Relaxed structures: Rh6PdCu

Biaxial strain was applied to Rh6PdCu in the (001) plane. Positive strain is tensile. Indices refer to the conventional cell of the ordered crystal (C2/m). On the tetragonal axes of the simpler crystal in which Pd and Cu aren't told apart, (001) is of the type {101}. The atoms and the rest of the lattice relaxed, so that the only stress is the imposed one.

Rh6PdCu (C2/m), relaxed in r2SCAN:
{"group": "C2/m", "cell": {"a": 8.48, "b": 11.385, "c": 7.579, "beta": 116.59}, "sites": [["Cu", "2b", 0, 0.5, 0], ["Cu", "4h", 0, 0.1666, 0.5], ["Pd", "2d", 0, 0.5, 0.5], ["Pd", "4g", 0, 0.167, 0], ["Rh", "4i", 0.0002, 0, 0.254], ["Rh", "4i", 0.2483, 0.5, 0.878], ["Rh", "4i", 0.2488, 0, 0.6271], ["Rh", "8j", 0.0001, 0.3334, 0.7504], ["Rh", "8j", 0.2492, 0.1652, 0.8707], ["Rh", "8j", 0.2497, 0.3321, 0.6215]]}

Rh6PdCu (C2/m), relaxed in PBEsol:
{"group": "C2/m", "cell": {"a": 8.438, "b": 11.317, "c": 7.536, "beta": 116.56}, "sites": [["Cu", "2b", 0, 0.5, 0], ["Cu", "4h", 0, 0.1665, 0.5], ["Pd", "2d", 0, 0.5, 0.5], ["Pd", "4g", 0, 0.1669, 0], ["Rh", "4i", 0.0006, 0, 0.2535], ["Rh", "4i", 0.2484, 0.5, 0.8776], ["Rh", "4i", 0.249, 0, 0.6272], ["Rh", "8j", 0.0003, 0.3333, 0.7506], ["Rh", "8j", 0.2493, 0.1653, 0.871], ["Rh", "8j", 0.2495, 0.3321, 0.6217]]}

Rh6PdCu (C2/m), -0.75% biaxial strain in the (001) plane, relaxed in r2SCAN:
{"group": "C2/m", "cell": {"a": 8.417, "b": 11.299, "c": 7.623, "beta": 116.46}, "sites": [["Cu", "2b", 0, 0.5, 0], ["Cu", "4h", 0, 0.1665, 0.5], ["Pd", "2d", 0, 0.5, 0.5], ["Pd", "4g", 0, 0.1671, 0], ["Rh", "4i", 0.0004, 0, 0.2536], ["Rh", "4i", 0.248, 0, 0.6264], ["Rh", "4i", 0.2482, 0.5, 0.8775], ["Rh", "8j", 0.0001, 0.3334, 0.7503], ["Rh", "8j", 0.2494, 0.3318, 0.6216], ["Rh", "8j", 0.2496, 0.1649, 0.871]]}

Rh6PdCu (C2/m), -0.75% biaxial strain in the (001) plane, relaxed in PBEsol:
{"group": "C2/m", "cell": {"a": 8.374, "b": 11.232, "c": 7.579, "beta": 116.43}, "sites": [["Cu", "2b", 0, 0.5, 0], ["Cu", "4h", 0, 0.1664, 0.5], ["Pd", "2d", 0, 0.5, 0.5], ["Pd", "4g", 0, 0.1671, 0], ["Rh", "4i", 0.0008, 0, 0.2531], ["Rh", "4i", 0.2482, 0, 0.6265], ["Rh", "4i", 0.2483, 0.5, 0.8772], ["Rh", "8j", 0.0002, 0.3333, 0.7504], ["Rh", "8j", 0.2493, 0.3318, 0.6218], ["Rh", "8j", 0.2497, 0.165, 0.8713]]}

Rh6PdCu (C2/m), +0.75% biaxial strain in the (001) plane, relaxed in r2SCAN:
{"group": "C2/m", "cell": {"a": 8.544, "b": 11.47, "c": 7.536, "beta": 116.71}, "sites": [["Cu", "2b", 0, 0.5, 0], ["Cu", "4h", 0, 0.1667, 0.5], ["Pd", "2d", 0, 0.5, 0.5], ["Pd", "4g", 0, 0.1669, 0], ["Rh", "4i", 0, 0, 0.7456], ["Rh", "4i", 0.2484, 0.5, 0.8785], ["Rh", "4i", 0.2496, 0, 0.6278], ["Rh", "8j", 0.0001, 0.3334, 0.7505], ["Rh", "8j", 0.2489, 0.1655, 0.8704], ["Rh", "8j", 0.2499, 0.3323, 0.6213]]}

Rh6PdCu (C2/m), +0.75% biaxial strain in the (001) plane, relaxed in PBEsol:
{"group": "C2/m", "cell": {"a": 8.501, "b": 11.402, "c": 7.493, "beta": 116.67}, "sites": [["Cu", "2b", 0, 0.5, 0], ["Cu", "4h", 0, 0.1667, 0.5], ["Pd", "2d", 0, 0.5, 0.5], ["Pd", "4g", 0, 0.1668, 0], ["Rh", "4i", 0.0004, 0, 0.254], ["Rh", "4i", 0.2485, 0.5, 0.8781], ["Rh", "4i", 0.2498, 0, 0.6279], ["Rh", "8j", 0.0003, 0.3333, 0.7507], ["Rh", "8j", 0.2489, 0.1656, 0.8707], ["Rh", "8j", 0.2498, 0.3324, 0.6215]]}

Rh6PdCu (C2/m), +1.5% biaxial strain in the (001) plane, relaxed in r2SCAN:
{"group": "C2/m", "cell": {"a": 8.608, "b": 11.555, "c": 7.493, "beta": 116.8}, "sites": [["Cu", "2b", 0, 0.5, 0], ["Cu", "4h", 0, 0.1669, 0.5], ["Pd", "2d", 0, 0.5, 0.5], ["Pd", "4g", 0, 0.1667, 0], ["Rh", "4i", 0.0002, 0, 0.7452], ["Rh", "4i", 0.2484, 0.5, 0.8789], ["Rh", "4i", 0.2497, 0.5, 0.3715], ["Rh", "8j", 0.0001, 0.3334, 0.7507], ["Rh", "8j", 0.2486, 0.1658, 0.8701], ["Rh", "8j", 0.2499, 0.1674, 0.3788]]}

Rh6PdCu (C2/m), +1.5% biaxial strain in the (001) plane, relaxed in PBEsol:
{"group": "C2/m", "cell": {"a": 8.564, "b": 11.487, "c": 7.451, "beta": 116.76}, "sites": [["Cu", "2b", 0, 0.5, 0], ["Cu", "4h", 0, 0.1668, 0.5], ["Pd", "2d", 0, 0.5, 0.5], ["Pd", "4g", 0, 0.1667, 0], ["Rh", "4i", 0.0003, 0, 0.2545], ["Rh", "4i", 0.2486, 0.5, 0.8785], ["Rh", "4i", 0.2494, 0.5, 0.3713], ["Rh", "8j", 0.0003, 0.3333, 0.7509], ["Rh", "8j", 0.2486, 0.1659, 0.8704], ["Rh", "8j", 0.25, 0.3327, 0.6214]]}

Rh6PdCu (C2/m), +1.5% biaxial strain in the (001) plane, other dimensions held, relaxed in r2SCAN:
{"group": "C2/m", "cell": {"a": 8.608, "b": 11.555, "c": 7.602, "beta": 116.94}, "sites": [["Cu", "2b", 0, 0.5, 0], ["Cu", "4h", 0, 0.1666, 0.5], ["Pd", "2d", 0, 0.5, 0.5], ["Pd", "4g", 0, 0.167, 0], ["Rh", "4i", 0.0002, 0, 0.7459], ["Rh", "4i", 0.2484, 0.5, 0.8786], ["Rh", "4i", 0.2495, 0, 0.6278], ["Rh", "8j", 0.0001, 0.3334, 0.2495], ["Rh", "8j", 0.2489, 0.1654, 0.8704], ["Rh", "8j", 0.2498, 0.3323, 0.6212]]}

Rh6PdCu (C2/m), +1.5% biaxial strain in the (001) plane, other dimensions held, relaxed in PBEsol:
{"group": "C2/m", "cell": {"a": 8.564, "b": 11.487, "c": 7.558, "beta": 116.9}, "sites": [["Cu", "2b", 0, 0.5, 0], ["Cu", "4h", 0, 0.1666, 0.5], ["Pd", "2d", 0, 0.5, 0.5], ["Pd", "4g", 0, 0.1669, 0], ["Rh", "4i", 0.0003, 0, 0.2536], ["Rh", "4i", 0.2486, 0.5, 0.8782], ["Rh", "4i", 0.2497, 0, 0.6279], ["Rh", "8j", 0.0002, 0.3333, 0.7507], ["Rh", "8j", 0.2489, 0.1656, 0.8707], ["Rh", "8j", 0.2496, 0.3324, 0.6215]]}
